Relaxed structures: In2Ga2S3Se

In strained In2Ga2S3Se, one In atom in 8 (next to 1 In and 3 Se) was replaced by Zn or Hg. All runs used one cell of 32 atoms, in which the atoms and the lattice normal to the strained plane relaxed.

In2Ga2S3Se (P3m1), under +1.5% of biaxial strain in the (0001) plane, relaxed in PBE+D3(BJ) (VASP):
{"group": "P3m1", "cell": {"a": 3.821, "c": 15.933}, "sites": [["Ga", "1a", 0, 0, 0.6757], ["Ga", "1a", 0, 0, 0.8298], ["In", "1c", "2/3", "1/3", 0.1571], ["In", "1c", "2/3", "1/3", 0.3319], ["S", "1a", 0, 0, 0.0806], ["S", "1c", "2/3", "1/3", 0.6143], ["S", "1c", "2/3", "1/3", 0.8908], ["Se", "1a", 0, 0, 0.4199]]}

Zn substituting for In (next to 1 In and 3 Se) in In2Ga2S3Se (P3m1), under +1.5% of biaxial strain in the (0001) plane, 1 in 8, spin-polarized, relaxed in PBE+D3(BJ) (VASP):
{"group": "P3m1", "cell": {"a": 7.643, "c": 15.55}, "sites": [["Ga", "1c", "2/3", "1/3", 0.6722], ["Ga", "1c", "2/3", "1/3", 0.8308], ["Ga", "3d", 0.1665, 0.3331, 0.8303], ["Ga", "3d", 0.1667, 0.3334, 0.6719], ["In", "1a", 0, 0, 0.1732], ["In", "3d", 0.0009, 0.5005, 0.1554], ["In", "3d", 0.0011, 0.5006, 0.3339], ["S", "1a", 0, 0, 0.6102], ["S", "1a", 0, 0, 0.8921], ["S", "1c", "2/3", "1/3", 0.0775], ["S", "3d", 0.0001, 0.5, 0.6101], ["S", "3d", 0.0005, 0.5002, 0.8921], ["S", "3d", 0.1622, 0.3244, 0.0815], ["Se", "1c", "2/3", "1/3", 0.4225], ["Se", "3d", 0.1615, 0.3231, 0.4178], ["Zn", "1a", 0, 0, 0.3426]]}

Hg substituting for In (next to 1 In and 3 Se) in In2Ga2S3Se (P3m1), under +1.5% of biaxial strain in the (0001) plane, 1 in 8, spin-polarized, relaxed in PBE+D3(BJ) (VASP):
{"group": "P3m1", "cell": {"a": 7.643, "c": 15.784}, "sites": [["Ga", "1c", "2/3", "1/3", 0.6746], ["Ga", "1c", "2/3", "1/3", 0.8305], ["Ga", "3d", 0.1668, 0.3336, 0.6746], ["Ga", "3d", 0.1668, 0.3337, 0.8305], ["Hg", "1a", 0, 0, 0.3173], ["In", "1a", 0, 0, 0.1491], ["In", "3d", 0.0029, 0.5015, 0.1592], ["In", "3d", 0.0072, 0.5036, 0.3363], ["S", "1a", 0, 0, 0.6137], ["S", "1a", 0, 0, 0.8913], ["S", "1c", "2/3", "1/3", 0.0833], ["S", "3d", 0.1698, 0.3396, 0.0775], ["S", "3d", 0.5001, 0.0002, 0.6133], ["S", "3d", 0.5002, 0.0004, 0.8916], ["Se", "1c", "2/3", "1/3", 0.4206], ["Se", "3d", 0.1629, 0.3257, 0.4236]]}
